Relaxed structures: TiAgAl3

In TiAgAl3, every Ag atom was replaced by Ni or Ru. Each began in the structure of TiAgAl3, and the atoms and the lattice relaxed within its symmetry.

TiAgAl3 (P3m1), relaxed in LDA (VASP):
{"group": "P3m1", "cell": {"a": 4.28, "c": 5.464}, "sites": [["Ag", "1c", "2/3", "1/3", 0.1378], ["Al", "1a", 0, 0, 0.3641], ["Al", "1b", "1/3", "2/3", 0.0292], ["Al", "1c", "2/3", "1/3", 0.6219], ["Ti", "1a", 0, 0, 0.847]]}

TiAgAl3 (P3m1), relaxed in MS-PBEl (VASP):
{"group": "P3m1", "cell": {"a": 4.339, "c": 5.568}, "sites": [["Ag", "1c", "2/3", "1/3", 0.1337], ["Al", "1a", 0, 0, 0.3661], ["Al", "1b", "1/3", "2/3", 0.0375], ["Al", "1c", "2/3", "1/3", 0.6175], ["Ti", "1a", 0, 0, 0.8452]]}

TiAgAl3 (P3m1), relaxed in r2SCAN+rVV10 (VASP):
{"group": "P3m1", "cell": {"a": 4.325, "c": 5.527}, "sites": [["Ag", "1c", "2/3", "1/3", 0.1394], ["Al", "1a", 0, 0, 0.3631], ["Al", "1b", "1/3", "2/3", 0.0318], ["Al", "1c", "2/3", "1/3", 0.6208], ["Ti", "1a", 0, 0, 0.845]]}

TiNiAl3 (P3m1), unstable to distortion according to a learned potential, relaxed in PBEsol (GPAW):
{"group": "P3m1", "cell": {"a": 4.116, "c": 5.352}, "sites": [["Al", "1a", 0, 0, 0.352], ["Al", "1b", "1/3", "2/3", 0.0837], ["Al", "1c", "2/3", "1/3", 0.5953], ["Ni", "1c", "2/3", "1/3", 0.1157], ["Ti", "1a", 0, 0, 0.8533]]}

TiRuAl3 (P3m1), relaxed in PBEsol (GPAW):
{"group": "P3m1", "cell": {"a": 4.271, "c": 5.288}, "sites": [["Al", "1a", 0, 0, 0.3608], ["Al", "1b", "1/3", "2/3", 0.0997], ["Al", "1c", "2/3", "1/3", 0.5859], ["Ru", "1c", "2/3", "1/3", 0.0835], ["Ti", "1a", 0, 0, 0.8701]]}

TiRuAl3 (P3m1), relaxed in LDA (VASP):
{"group": "P3m1", "cell": {"a": 4.244, "c": 5.244}, "sites": [["Al", "1a", 0, 0, 0.3613], ["Al", "1b", "1/3", "2/3", 0.0976], ["Al", "1c", "2/3", "1/3", 0.5868], ["Ru", "1c", "2/3", "1/3", 0.0835], ["Ti", "1a", 0, 0, 0.8709]]}

TiRuAl3 (P3m1), relaxed in MS-PBEl (VASP):
{"group": "P3m1", "cell": {"a": 4.292, "c": 5.328}, "sites": [["Al", "1a", 0, 0, 0.3609], ["Al", "1b", "1/3", "2/3", 0.1012], ["Al", "1c", "2/3", "1/3", 0.5854], ["Ru", "1c", "2/3", "1/3", 0.0835], ["Ti", "1a", 0, 0, 0.869]]}

TiRuAl3 (P3m1), relaxed in r2SCAN+rVV10 (VASP):
{"group": "P3m1", "cell": {"a": 4.274, "c": 5.299}, "sites": [["Al", "1a", 0, 0, 0.3603], ["Al", "1b", "1/3", "2/3", 0.1041], ["Al", "1c", "2/3", "1/3", 0.5837], ["Ru", "1c", "2/3", "1/3", 0.0826], ["Ti", "1a", 0, 0, 0.8693]]}

TiNiAl3 (P3m1), held on the lattice of TiAgAl3, relaxed in r2SCAN (VASP):
{"group": "P3m1", "cell": {"a": 4.335, "c": 5.535}, "sites": [["Al", "1a", 0, 0, 0.3539], ["Al", "1b", "1/3", "2/3", 0.0816], ["Al", "1c", "2/3", "1/3", 0.5944], ["Ni", "1c", "2/3", "1/3", 0.114], ["Ti", "1a", 0, 0, 0.8561]]}

TiNiAl3 (P3m1), held on the lattice of TiAgAl3, relaxed in PBEsol (GPAW):
{"group": "P3m1", "cell": {"a": 4.32, "c": 5.51}, "sites": [["Al", "1a", 0, 0, 0.3554], ["Al", "1b", "1/3", "2/3", 0.0795], ["Al", "1c", "2/3", "1/3", 0.5998], ["Ni", "1c", "2/3", "1/3", 0.1072], ["Ti", "1a", 0, 0, 0.8582]]}
